Relaxed structures: KPrS2

In KPrS2, one Pr atom in 7 was replaced by Hf or Bi. All runs used one cell of 28 atoms, in which the atoms and the lattice relaxed.

Bi substituting for Pr in KPrS2 (R-3m), 1 in 7, spin-polarized, relaxed in PBEsol:
{"group": "R-3", "cell": {"a": 10.943, "c": 21.69}, "sites": [["Bi", "3a", 0, 0, 0], ["K", "3b", 0, 0, 0.5], ["K", "18f", 0.0485, 0.8112, 0.1662], ["Pr", "18f", 0.048, 0.8093, 0.6667], ["S", "6c", 0, 0, 0.2649], ["S", "18f", 0.0471, 0.8091, 0.4018], ["S", "18f", 0.0481, 0.8086, 0.9305]]}
